PdPt5Ag2 (P2/m)

PdPt5Ag2 was modelled from Pt3Ag (R-3m) by replacing 16.7% of the Pt by Pd in an ordered pattern.

Our DFT code relaxed the cell in r2SCAN, with our DFT code's soft PAW datasets, plane waves to 500 eV, Gaussian smearing of 0.1 eV. That geometry also served for LDA (VASP). A copy was also relaxed with PBEsol (our DFT code) and the machine-learned potential PET-OMAD-S.

Computing times, on virtual CPUs of a shared AMD EPYC server
Method | k-points | One run
r2SCAN (our DFT code) | 14×8×4 | 2.5 min on 1 CPU
PBEsol (our DFT code) | 14×8×4 | 96 s on 1 CPU
LDA (VASP) | 14×8×4 | not given
PET-OMAD-S | n/a | under 1 s on 1 CPU
One run is the wall time to compute the 8-atom cell from scratch, at fixed geometry with those k-points, plus any analysis of its bands, orbitals and charges, which differs between methods.

The density of states is a broadened average over interpolated bands, and can be 20% or more from the value at the Fermi level itself.

The crystal is monoclinic (P2/m). Its primitive cell in POSCAR format:
PdPt5Ag2
1.0
-1.3855 -2.3998 0
-4.1498 2.3959 0.0058
1.3929 -0.8042 -9.3949
Ag Pd Pt
2 1 5
Direct
0.5 0 0.5
0 0.5 0.5
0 0 0
0.5 0.5 0
0 0.7486 0.2455
0.5 0.2481 0.2463
0 0.2514 0.7545
0.5 0.7519 0.7537

Property | r2SCAN | PBEsol | PET-OMAD-S | LDA
Formation energy (eV/atom) | −0.033 | −0.016 | −0.011 | n/a
Volume per atom (Å³) | 15.59 | 15.24 | 15.23 | n/a
Bulk modulus (GPa) | n/a | 229 | 213 | n/a
Density of states within 0.4 eV of E_F (states/eV per atom) | 1.09 | 1.15 | n/a | 1.18
Shear modulus (GPa) | n/a | 65 | 57 | n/a
Debye temperature from elasticity (K) | n/a | 260 | 244 | n/a

It has no band gap in r2SCAN, and the states at the Fermi level are mainly Pt d.

At 0 K, r2SCAN finds no imaginary vibration at the zone centre. Its r2SCAN energy of mixing from Pt3Ag and Pd3Ag in the R-3m structure is −16 meV/atom.